Monoclinic Mo4As3P from first principles

This crystal was built from Nb4As3P (C2; itself made from NbAs by substitution) by replacing Nb by Mo.

Method
The geometry is from LDA (GPAW, 500 eV cutoff) under symmetry constraints. Values from the machine-learned potential SevenNet-0 follow a separate relaxation.

Computing times, on virtual CPUs of a shared server
Method | k-points | One run
LDA (GPAW) | 9×9×9 | 2.9 min on 8 CPUs
SevenNet-0 | n/a | under 1 s on 1 CPU
One run is the wall time to compute the 8-atom cell from scratch, at fixed geometry with those k-points, plus any analysis of its bands, orbitals and charges, which differs between methods.

The density of states is a broadened average over interpolated bands, and can be 20% or more from the value at the Fermi level itself. The formation energy's elemental references include orthorhombic P.

Structure
The crystal is monoclinic (C2). Its primitive cell in POSCAR format:
Mo4As3P
1.0
2.3145 -5.6647 0.0041
2.3145 5.6647 0.0041
0.0082 0 4.6284
P As Mo
1 3 4
Direct
0.5814 0.4186 0.5
0.0851 0.9149 0
0.087 0.4215 0.2454
0.5785 0.913 0.7546
0.5039 0.4961 0
0.5057 0.0122 0.2597
0.0027 0.9973 0.5
0.9878 0.4943 0.7403

Properties
Method | Formation energy (eV/atom) | Volume per atom (Å³) | Density of states at E_F (states/eV per atom)
LDA | −0.381 | 15.17 | 0.65
SevenNet-0 | −0.323 | 16.32 | n/a

It has no band gap in LDA, and the states at the Fermi level are mainly Mo d.

Stability
At 0 K, SevenNet-0 finds it unstable, with imaginary vibration at the zone centre (down to 76i cm⁻¹).